Crystal record: SnHg5Se5Te (P3m1)

SnHg5Se5Te was derived from SnGe5Se5Te (P3m1; itself made from GeSe by substitution) by replacing Ge by Hg.

The geometry is from r2SCAN (our DFT code, 500 eV cutoff) under symmetry constraints. Single-point runs followed with the hybrid HSE06 (our DFT code). Values from PBEsol (our DFT code) and the machine-learned potential PET-OMat-S follow a separate relaxation.

Computing times, on virtual CPUs of a shared AMD EPYC server
Method | k-points | One run
r2SCAN (our DFT code) | 8×8×2 | 76 s on 1 CPU
r2SCAN (VASP) | 8×8×2 | not given
PBEsol (our DFT code) | 8×8×2 | 69 s on 1 CPU
OFR2 (VASP) | 8×8×2 | not given
TPSS (VASP) | 8×8×2 | not given
HISS (our DFT code) | 5×5×1 | 96 s on 2 CPUs
HSE06 (our DFT code) | 8×8×2 | 2 min on 8 CPUs
PET-OMat-S | n/a | under 1 s on 1 CPU
One run is the wall time to compute the 12-atom cell from scratch, at fixed geometry with those k-points, plus any analysis of its bands, orbitals and charges, which differs between methods.

A machine-learned potential finds that this structure, once disturbed, distorts and gains at least 70 meV per atom. HSE06 tends to make a metal's bands too wide and its moments too large, so a GGA is often nearer to measurement. The density of states is a broadened average over interpolated bands, and can be 20% or more from the value at the Fermi level itself.

The crystal is trigonal (P3m1). Its primitive cell in POSCAR format:
SnHg5Se5Te
1.0
4.1291 0 0
-2.0646 3.5759 0
0 0 20.2626
Hg Se Sn Te
5 5 1 1
Direct
0 0 0.0131
0.3333 0.6667 0.1727
0.6667 0.3333 0.3304
0 0 0.4889
0.6667 0.3333 0.8314
0.6667 0.3333 0.0898
0 0 0.2536
0.3333 0.6667 0.418
0.6667 0.3333 0.581
0 0 0.7433
0.3333 0.6667 0.6609
0.3333 0.6667 0.9169

At 0 K, PET-OMat-S finds it unstable, with imaginary vibration at the zone centre (down to 68i cm⁻¹).

Formation energy (eV/atom): r2SCAN gives −0.176, PBEsol gives −0.177, PET-OMat-S gives −0.104
Volume per atom (Å³): r2SCAN gives 24.93, PBEsol gives 23.99, PET-OMat-S gives 25.80
Bulk modulus (GPa): PBEsol gives 66
Density of states within 0.4 eV of E_F (states/eV per atom): r2SCAN gives 0.31, HSE06 gives 0.24, PBEsol gives 0.33
Shear modulus (GPa): PBEsol gives 18
Debye temperature from elasticity (K): PBEsol gives 163

It has no band gap in r2SCAN. It has none in HSE06 either.